Relaxed structures: B4N3As

The amount of C in B4N3As was varied, by putting it in place of one N atom (site 2 of 3) in cells of 32 and 16 atoms. In each cell the atoms and the lattice relaxed.

B4N3As (P3m1), relaxed in LDA (CP2K):
{"group": "P3m1", "cell": {"a": 2.707, "c": 9.266}, "sites": [["As", "1a", 0, 0, 0.3167], ["B", "1a", 0, 0, 0.5382], ["B", "1a", 0, 0, 0.9843], ["B", "1c", "2/3", "1/3", 0.2045], ["B", "1c", "2/3", "1/3", 0.7604], ["N", "1a", 0, 0, 0.8156], ["N", "1c", "2/3", "1/3", 0.0394], ["N", "1c", "2/3", "1/3", 0.591]]}

C substituting for N (site 2 of 3) in B4N3As (P3m1), 8.33% C, relaxed in PBEsol (VASP):
{"group": "P3m1", "cell": {"a": 5.472, "c": 9.38}, "sites": [["As", "1a", 0, 0, 0.3158], ["As", "3d", 0.0009, 0.5004, 0.3161], ["B", "1a", 0, 0, 0.5441], ["B", "1a", 0, 0, 0.9821], ["B", "1b", "1/3", "2/3", 0.2011], ["B", "1b", "1/3", "2/3", 0.7636], ["B", "3d", 0.3287, 0.1643, 0.763], ["B", "3d", 0.3345, 0.1672, 0.2024], ["B", "3d", 0.5009, 0.0017, 0.9822], ["B", "3d", 0.5009, 0.0018, 0.5424], ["C", "1a", 0, 0, 0.8136], ["N", "1b", "1/3", "2/3", 0.0384], ["N", "1b", "1/3", "2/3", 0.5911], ["N", "3d", 0.3358, 0.1679, 0.0405], ["N", "3d", 0.3359, 0.1679, 0.5882], ["N", "3d", 0.5004, 0.0008, 0.8153]]}

C substituting for N (site 2 of 3) in B4N3As (P3m1), 8.33% C, relaxed in r2SCAN (VASP):
{"group": "P3m1", "cell": {"a": 5.498, "c": 9.379}, "sites": [["As", "1a", 0, 0, 0.3142], ["As", "3d", 0.0008, 0.5004, 0.3149], ["B", "1a", 0, 0, 0.5421], ["B", "1a", 0, 0, 0.9821], ["B", "1b", "1/3", "2/3", 0.2026], ["B", "1b", "1/3", "2/3", 0.7635], ["B", "3d", 0.3275, 0.1637, 0.7629], ["B", "3d", 0.3346, 0.1673, 0.2037], ["B", "3d", 0.5009, 0.0018, 0.9824], ["B", "3d", 0.501, 0.002, 0.5413], ["C", "1a", 0, 0, 0.814], ["N", "1b", "1/3", "2/3", 0.0395], ["N", "1b", "1/3", "2/3", 0.5909], ["N", "3d", 0.3358, 0.1679, 0.5878], ["N", "3d", 0.336, 0.168, 0.0414], ["N", "3d", 0.5002, 0.0005, 0.8159]]}

C substituting for N (site 2 of 3) in B4N3As (P3m1), 8.33% C, relaxed in LDA (CP2K):
{"group": "P3m1", "cell": {"a": 5.432, "c": 9.301}, "sites": [["As", "1a", 0, 0, 0.3151], ["As", "3d", 0.0008, 0.5004, 0.3153], ["B", "1a", 0, 0, 0.543], ["B", "1a", 0, 0, 0.9824], ["B", "1b", "1/3", "2/3", 0.2024], ["B", "1b", "1/3", "2/3", 0.7635], ["B", "3d", 0.3285, 0.1643, 0.7629], ["B", "3d", 0.3344, 0.1672, 0.2036], ["B", "3d", 0.5009, 0.0017, 0.5416], ["B", "3d", 0.5009, 0.0017, 0.9827], ["C", "1a", 0, 0, 0.8136], ["N", "1b", "1/3", "2/3", 0.0392], ["N", "1b", "1/3", "2/3", 0.5904], ["N", "3d", 0.3357, 0.1678, 0.0412], ["N", "3d", 0.3358, 0.1679, 0.5875], ["N", "3d", 0.5004, 0.0008, 0.8154]]}

C substituting for N (site 2 of 3) in B4N3As (P3m1), 16.7% C, relaxed in PBEsol (VASP):
16
Lattice="2.7036 0 0 -1.3518 2.3414 0 0 0 20.928" pbc="T T T"
B 1.352 0.78 1.34
As 0 0 2.59
B 0 0 6.066
N 1.352 0.78 6.058
B 1.352 0.78 8.97
C 0 0 9.152
B 0 0 10.793
N 1.352 0.78 11.385
B 1.352 0.78 12.877
As 0 0 13.982
B 0 0 16.068
N 1.352 0.78 16.549
B 1.352 0.78 18.141
N 0 0 18.646
B 0 0 20.233
N 1.352 0.78 20.734

C substituting for N (site 2 of 3) in B4N3As (P3m1), 16.7% C, relaxed in r2SCAN (VASP):
16
Lattice="2.7165 0 0 -1.3582 2.3526 0 0 0 21.1577" pbc="T T T"
B 1.358 0.784 1.29
As 0 0 2.515
B 0 0 6.114
N 1.358 0.784 6.11
B 1.358 0.784 9.163
C 0 0 9.347
B 0 0 10.985
N 1.358 0.784 11.585
B 1.358 0.784 13.082
As 0 0 14.141
B 0 0 16.227
N 1.358 0.784 16.714
B 1.358 0.784 18.308
N 0 0 18.815
B 0 0 20.405
N 1.358 0.784 20.908

C substituting for N (site 2 of 3) in B4N3As (P3m1), 16.7% C, relaxed in LDA (CP2K):
16
Lattice="2.6874 0 0 -1.3437 2.3273 0 0 0 20.5324" pbc="T T T"
B 1.344 0.776 1.385
As 0 0 2.609
B 0 0 5.94
N 1.344 0.776 5.935
B 1.344 0.776 8.735
C 0 0 8.924
B 0 0 10.554
N 1.344 0.776 11.14
B 1.344 0.776 12.628
As 0 0 13.686
B 0 0 15.751
N 1.344 0.776 16.229
B 1.344 0.776 17.813
N 0 0 18.314
B 0 0 19.893
N 1.344 0.776 20.39
